Magnetic moments of AgPtFeF6 (P-31c)

The starting structure is that of LiPdGaF6 (P-31c), with Ga replaced by Fe, Pd replaced by Pt, and Li replaced by Ag.

Method
VASP relaxed the atoms and the lattice in PBE+U, with PBE PAW potentials (F, Fe_pv, Ag, Pt), a 520 eV cutoff, Gaussian smearing of 0.05 eV, U = 5.3 eV on Fe d and 5×5×3 k-points along the computed cell's own vectors. r2SCAN was run once at that geometry, with no U, from the same starting spins. The spins are collinear and spin–orbit coupling is left out, so no moment has an orbital part. An atom's moment is the part within a sphere round it, so the atoms' moments needn't add up to the cell's. In a test, such moments on V to Ni lay typically 0.2 to 0.4 μB from measured ordered moments. In a test, a search of spin orders like the one below ended with antiparallel spins for three in four known antiferromagnets, and with parallel ones for seven in eight ferromagnets.

Computing times, on virtual CPUs of a shared server
Method | k-points | Work | Runs | Total CPU time
PBE+U (VASP) | 5×5×3 | 1 cell of 18 atoms, relaxed | 10 | 2.3 h
r2SCAN (VASP) | 5×5×3 | 1 cell of 18 atoms, fixed geometry | 1 | 59 min
A total includes any relaxation, mostly from another method's geometry, and further runs for band edges, spin states, other properties or references, whose cells and meshes can differ.

The PBE+U formation energy is against the pure elements, each relaxed by the same method but with no U on Fe. It includes the fitted corrections of Wang et al. (2021) that the Materials Project uses: −0.462 eV for each F and −2.256 eV for each Fe. In a test on known compounds, such values lay typically 0.05 eV per atom from measured enthalpies, and over 0.18 in one case of ten. It doesn't show whether the crystal is stable against other compounds.

Structure
The crystal is trigonal (P-31c). Its 18-atom cell in POSCAR format:
AgPtFeF6
1.0
5.678 0 0
-2.839 4.9173 0
0 0 9.1388
F Fe Ag Pt
12 2 2 2
Direct
0.067 0.3663 0.3746
0.933 0.2993 0.8746
0.7007 0.6337 0.8746
0.3663 0.067 0.8746
0.6337 0.933 0.1254
0.6337 0.7007 0.3746
0.2993 0.933 0.3746
0.2993 0.3663 0.1254
0.3663 0.2993 0.6254
0.067 0.7007 0.1254
0.933 0.6337 0.6254
0.7007 0.067 0.6254
0.3333 0.6667 0.25
0.6667 0.3333 0.75
0.6667 0.3333 0.25
0.3333 0.6667 0.75
0 0 0
0 0 0.5

Spin moments in μB, in the same order of atoms:
PBE+U: 0.01 0.01 0.01 0.01 0.01 0.01 0.01 0.01 0.01 0.01 0.01 0.01 4.31 4.31 −0.01 −0.01 −1.40 −1.40
r2SCAN: 0.04 0.04 0.04 0.04 0.04 0.04 0.04 0.04 0.04 0.04 0.04 0.04 4.17 4.17 0.00 0.00 −1.46 −1.46

Results
Property | Method and value
Net spin moment of the 18-atom cell | PBE+U gives 6.00 μB, r2SCAN gives 6.00 μB
Formation energy | PBE+U gives −1.734 eV/atom
Volume | PBE+U gives 14.18 Å³ per atom

In PBE+U the state given has antiparallel spins that don't cancel, and a gap at the computed k-points. Its spins started with sizes of 5 μB on Fe. The crystal was first relaxed from a start with parallel spins, and one other pattern of signs was then tried at that geometry. The first state is the one given. The other had antiparallel spins that cancel, and lay 583 meV per atom of Fe above it. An order that wasn't tried may lie lower. The relaxation kept the symmetry of the atoms and their starting spins. Any distortions of under 0.02 Å were then averaged out.